Relaxed structures: Sn4GeSeTe4

The amount of Li in Sn4GeSeTe4 was varied, by putting it in place of one Sn atom (site 1 of 4) in cells of 30 and 10 atoms. In each cell the atoms and the lattice relaxed.

Sn4GeSeTe4 (Cm), relaxed in PBEsol:
{"group": "Cm", "cell": {"a": 7.513, "b": 4.337, "c": 18.045, "beta": 98.01}, "sites": [["Ge", "2a", 0.4962, 0.5, 0.9935], ["Se", "2a", 0.3025, 0, 0.9049], ["Sn", "2a", 0.107, 0.5, 0.8223], ["Sn", "2a", 0.2039, 0, 0.6117], ["Sn", "2a", 0.3003, 0.5, 0.4014], ["Sn", "2a", 0.3963, 0, 0.1908], ["Te", "2a", 0.0004, 0.5, 0.4992], ["Te", "2a", 0.0967, 0, 0.289], ["Te", "2a", 0.1927, 0.5, 0.0776], ["Te", "2a", 0.404, 0.5, 0.7095]]}

Sn4GeSeTe4 (Cm), relaxed in r2SCAN:
{"group": "Cm", "cell": {"a": 7.646, "b": 4.363, "c": 18.667, "beta": 96.76}, "sites": [["Ge", "2a", 0.4784, 0.5, 0.0009], ["Se", "2a", 0.2128, 0.5, 0.1013], ["Sn", "2a", 0.0925, 0.5, 0.804], ["Sn", "2a", 0.1973, 0, 0.5947], ["Sn", "2a", 0.2973, 0.5, 0.3855], ["Sn", "2a", 0.3896, 0, 0.1761], ["Te", "2a", 0.0089, 0.5, 0.5048], ["Te", "2a", 0.1094, 0, 0.2957], ["Te", "2a", 0.3065, 0, 0.9233], ["Te", "2a", 0.4072, 0.5, 0.7138]]}

Li substituting for Sn (site 1 of 4) in Sn4GeSeTe4 (Cm), 8.33% Li, relaxed in PBEsol:
30
Lattice="6.4666 3.7335 0.0148 -0.0032 -7.4614 -0.0074 -2.1866 -1.2625 -17.7047" pbc="T T T"
Ge -0.002 -5.014 -17.487
Ge 2.12 -1.223 -17.48
Ge 4.228 2.441 -17.465
Se 2.138 -3.808 -15.997
Se 0.012 0.007 -15.994
Se 4.235 0.027 -15.99
Li 2.118 1.223 -14.673
Sn -0.031 -2.51 -14.533
Sn 4.274 -2.5 -14.525
Te 0.023 -5.01 -12.637
Te 2.136 -1.203 -12.63
Te 4.26 2.46 -12.631
Sn 2.132 -3.702 -10.86
Sn -0.056 -0.032 -10.858
Sn 4.323 -0.03 -10.853
Te -0.01 -2.491 -8.889
Te 4.301 -2.491 -8.881
Te 2.145 1.239 -8.878
Sn -0.002 -4.99 -7.085
Sn 2.141 -1.234 -7.078
Sn 4.286 2.474 -7.086
Te 2.154 -3.736 -5.137
Te -0.011 -0.007 -5.142
Te 4.305 0.006 -5.129
Sn 0.013 -2.505 -3.31
Sn 4.301 -2.465 -3.303
Sn 2.126 1.227 -3.314
Te 0 -4.974 -1.376
Te 2.156 -1.241 -1.368
Te 4.308 2.487 -1.382

Li substituting for Sn (site 1 of 4) in Sn4GeSeTe4 (Cm), 8.33% Li, relaxed in r2SCAN:
30
Lattice="6.5142 3.761 0.0201 -0.0019 -7.5187 -0.0101 -2.2122 -1.2772 -18.5295" pbc="T T T"
Ge -0.072 -5.058 -18.462
Ge 2.096 -1.291 -18.452
Ge 4.258 2.458 -18.41
Se 2.165 -3.771 -16.636
Se -0.054 -0.031 -16.631
Se 4.329 0.003 -16.626
Li 2.118 1.223 -15.712
Sn -0.037 -2.531 -15.292
Sn 4.301 -2.525 -15.282
Te 0.005 -5.028 -13.073
Te 2.161 -1.239 -13.063
Te 4.325 2.497 -13.064
Sn 2.154 -3.744 -11.409
Sn -0.035 -0.02 -11.407
Sn 4.347 -0.02 -11.399
Te -0.006 -2.509 -9.172
Te 4.337 -2.509 -9.161
Te 2.164 1.25 -9.133
Sn -0.014 -5.022 -7.481
Sn 2.156 -1.259 -7.471
Sn 4.33 2.5 -7.461
Te 2.162 -3.766 -5.279
Te -0.005 -0.003 -5.285
Te 4.332 -0.003 -5.268
Sn -0.023 -2.518 -3.568
Sn 4.32 -2.519 -3.558
Sn 2.152 1.242 -3.565
Te -0.01 -5.017 -1.407
Te 2.163 -1.258 -1.397
Te 4.333 2.502 -1.4

Li substituting for Sn (site 1 of 4) in Sn4GeSeTe4 (Cm), 25% Li, relaxed in PBEsol:
10
Lattice="2.1112 3.6616 -0.0001 4.2267 -0.0025 -0.0001 -2.1132 -1.22 -17.5935" pbc="T T T"
Ge 4.221 2.437 -17.163
Se 0.008 0.004 -15.794
Li 2.113 1.22 -14.547
Te 4.221 2.437 -12.654
Sn -0.003 -0.002 -10.913
Te 2.11 1.218 -8.931
Sn 4.224 2.439 -7.052
Te 0.001 0.001 -5.145
Sn 2.112 1.219 -3.205
Te 4.229 2.442 -1.361

Li substituting for Sn (site 1 of 4) in Sn4GeSeTe4 (Cm), 25% Li, relaxed in r2SCAN (doubtful: it relaxed to a cell whose proportions differ from the given one's by over 8%):
10
Lattice="2.3431 3.7639 0.0169 4.4311 0.1472 0.0169 -2.3298 -1.3451 -17.8111" pbc="T T T"
Ge 3.96 2.287 -17.395
Se -0.112 -0.065 -15.965
Li 1.897 1.095 -14.8
Te 4.846 2.798 -12.622
Sn 0.189 0.109 -10.971
Te 2.493 1.439 -8.971
Sn 4.565 2.636 -7.101
Te 0.089 0.051 -5.254
Sn 2.08 1.201 -3.261
Te 4.437 2.562 -1.433
